Relaxed structures: Ru2SnSeS2

A uniaxial stress strained Ru2SnSeS2 along [010]. Positive strain is tensile. Indices refer to the conventional cell of the ordered crystal (Pc). The atoms and the rest of the lattice relaxed, so that the only stress is the imposed one.

Ru2SnSeS2 (Pc), +1% uniaxial strain along [010], relaxed in PBEsol (VASP):
{"group": "Pc", "cell": {"a": 6.11, "b": 6.082, "c": 6.096, "beta": 112.06}, "sites": [["Ru", "2a", 0.2017, 0.2732, 0.1981], ["Ru", "2a", 0.7948, 0.2467, 0.7969], ["S", "2a", 0.1526, 0.3822, 0.822], ["S", "2a", 0.8629, 0.1096, 0.1777], ["Se", "2a", 0.6389, 0.3833, 0.3732], ["Sn", "2a", 0.3491, 0.1144, 0.6321]]}

Ru2SnSeS2 (Pc), +2% uniaxial strain along [010], relaxed in PBEsol (VASP):
{"group": "Pc", "cell": {"a": 6.092, "b": 6.142, "c": 6.078, "beta": 111.91}, "sites": [["Ru", "2a", 0.202, 0.2731, 0.1982], ["Ru", "2a", 0.795, 0.2463, 0.7966], ["S", "2a", 0.1529, 0.3834, 0.8214], ["S", "2a", 0.8629, 0.1091, 0.1779], ["Se", "2a", 0.6387, 0.3832, 0.3733], ["Sn", "2a", 0.3485, 0.1136, 0.6326]]}

Ru2SnSeS2 (Pc), +3% uniaxial strain along [010], relaxed in PBEsol (VASP):
{"group": "Pc", "cell": {"a": 6.076, "b": 6.202, "c": 6.059, "beta": 111.75}, "sites": [["Ru", "2a", 0.2023, 0.2728, 0.1982], ["Ru", "2a", 0.7953, 0.2458, 0.7963], ["S", "2a", 0.1532, 0.3844, 0.8208], ["S", "2a", 0.8628, 0.1087, 0.178], ["Se", "2a", 0.6384, 0.3831, 0.3734], ["Sn", "2a", 0.348, 0.1128, 0.6332]]}

Ru2SnSeS2 (Pc), +3% uniaxial strain along [010], other dimensions held, relaxed in PBEsol (VASP):
{"group": "Pc", "cell": {"a": 6.128, "b": 6.202, "c": 6.117, "beta": 112.23}, "sites": [["Ru", "2a", 0.2017, 0.2727, 0.1986], ["Ru", "2a", 0.7958, 0.2455, 0.796], ["S", "2a", 0.1526, 0.3839, 0.8223], ["S", "2a", 0.8638, 0.1081, 0.176], ["Se", "2a", 0.6381, 0.3835, 0.374], ["Sn", "2a", 0.3479, 0.1138, 0.6332]]}
